Relaxed structures: ZrNbCN

One point defect at a time was put into ZrNbCN: C vacancy; N vacancy; O interstitial. The perfect cell has 32 atoms. Its lattice was held, and the atoms relaxed.

A neutral C vacancy in ZrNbCN (P4/mmm), 32-atom cell, relaxed in r2SCAN (VASP):
{"group": "I4/mmm", "cell": {"a": 9.035, "c": 9.175}, "sites": [["C", "2b", 0, 0, 0.5], ["C", "4c", 0, 0.5, 0], ["C", "8h", 0.2469, 0.2469, 0], ["N", "16n", 0, 0.2493, 0.2489], ["Nb", "8i", 0, 0.2654, 0], ["Nb", "8j", 0, 0.2466, 0.5], ["Zr", "4d", 0, 0.5, 0.25], ["Zr", "4e", 0, 0, 0.2568], ["Zr", "8f", 0.25, 0.25, 0.25]]}

A neutral C vacancy in ZrNbCN (P4/mmm), 32-atom cell, relaxed in PBEsol (Quantum ESPRESSO):
{"group": "I4/mmm", "cell": {"a": 8.971, "c": 9.081}, "sites": [["C", "2b", 0, 0, 0.5], ["C", "4c", 0, 0.5, 0], ["C", "8h", 0.2472, 0.2472, 0], ["N", "16n", 0, 0.2495, 0.249], ["Nb", "8i", 0, 0.2641, 0], ["Nb", "8j", 0, 0.2471, 0.5], ["Zr", "4d", 0, 0.5, 0.25], ["Zr", "4e", 0, 0, 0.2557], ["Zr", "8f", 0.25, 0.25, 0.25]]}

A neutral N vacancy in ZrNbCN (P4/mmm), 32-atom cell, relaxed in r2SCAN (VASP):
{"group": "I4/mmm", "cell": {"a": 9.035, "c": 9.175}, "sites": [["C", "16n", 0, 0.2491, 0.2499], ["N", "2b", 0, 0, 0.5], ["N", "4c", 0, 0.5, 0], ["N", "8h", 0.2494, 0.2494, 0.5], ["Nb", "4d", 0, 0.5, 0.25], ["Nb", "4e", 0, 0, 0.2577], ["Nb", "8f", 0.25, 0.25, 0.25], ["Zr", "8i", 0, 0.2548, 0], ["Zr", "8j", 0, 0.2502, 0.5]]}

A neutral O interstitial in ZrNbCN (P4/mmm), 32-atom cell, relaxed in r2SCAN (VASP):
{"group": "Fmm2", "cell": {"a": 12.777, "b": 12.777, "c": 9.175}, "sites": [["C", "8c", 0, 0.1229, 0.1266], ["C", "8c", 0, 0.1448, 0.6415], ["C", "16e", 0.2477, 0.1232, 0.6247], ["N", "8d", 0.1256, 0, 0.8698], ["N", "8d", 0.1362, 0, 0.3508], ["N", "16e", 0.1235, 0.248, 0.3768], ["Nb", "8d", 0.1281, 0, 0.6372], ["Nb", "8d", 0.1289, 0, 0.119], ["Nb", "16e", 0.1251, 0.2492, 0.1247], ["O", "4a", 0, 0, 0.5115], ["Zr", "8c", 0, 0.1247, 0.3719], ["Zr", "8c", 0, 0.1269, 0.8789], ["Zr", "16e", 0.2498, 0.1256, 0.3731]]}

A neutral O interstitial in ZrNbCN (P4/mmm), 32-atom cell, relaxed in PBEsol (Quantum ESPRESSO):
{"group": "Fmm2", "cell": {"a": 12.688, "b": 12.688, "c": 9.081}, "sites": [["C", "8c", 0, 0.1232, 0.1262], ["C", "8c", 0, 0.1432, 0.6399], ["C", "16e", 0.2482, 0.1236, 0.6249], ["N", "8d", 0.1258, 0, 0.8705], ["N", "8d", 0.1357, 0, 0.3524], ["N", "16e", 0.1237, 0.2483, 0.3763], ["Nb", "8d", 0.128, 0, 0.1191], ["Nb", "8d", 0.1289, 0, 0.6366], ["Nb", "16e", 0.1253, 0.2487, 0.1249], ["O", "4a", 0, 0, 0.5121], ["Zr", "8c", 0, 0.1253, 0.3721], ["Zr", "8c", 0, 0.1265, 0.8781], ["Zr", "16e", 0.2499, 0.1257, 0.3734]]}
